Au2HgSnS4 (I-42m)

Au2HgSnS4 was built from Cu2HgSnS4 (I-42m) by replacing Cu by Au.

Structure relaxed by PBEsol in the program VASP. Relaxed separately: the machine-learned potential PET-OMAD-S.

Computing times, on virtual CPUs of a shared server
Method | k-points | One run
PBEsol (VASP) | 7×7×7 | 2.4 min on 2 CPUs
PET-OMAD-S | n/a | under 1 s on 1 CPU
One run is the wall time to compute the 8-atom cell from scratch, at fixed geometry with those k-points, plus any analysis of its bands, orbitals and charges, which differs between methods.

A machine-learned potential finds that this structure, once disturbed, distorts and gains at least 56 meV per atom. The formation energy's elemental references include the S8 molecule.

The crystal is tetragonal (I-42m). Its primitive cell in fractional coordinates:
a, b, c = 7.007, 7.007, 7.007 Å; α, β, γ = 131.33°, 131.33°, 71.29°
S 0.8709 0.3883 0
S 0.3883 0.8709 0
S 0.6117 0.6117 0.4825
S 0.1291 0.1291 0.5175
Au 0.25 0.75 0.5
Au 0.75 0.25 0.5
Sn 0.5 0.5 0
Hg 0 0 0

Sn has 4 S at 2.46 Å; Hg has 4 S at 2.58 Å; Au has 4 S at 2.46 Å.

Property | PBEsol | PET-OMAD-S
Formation energy (eV/atom) | −0.105 | −0.107
Volume per atom (Å³) | 23.74 | 23.74

It has no band gap in PBEsol.

At 0 K, PET-OMAD-S finds it unstable, with imaginary vibration at the zone centre (down to 33i cm⁻¹).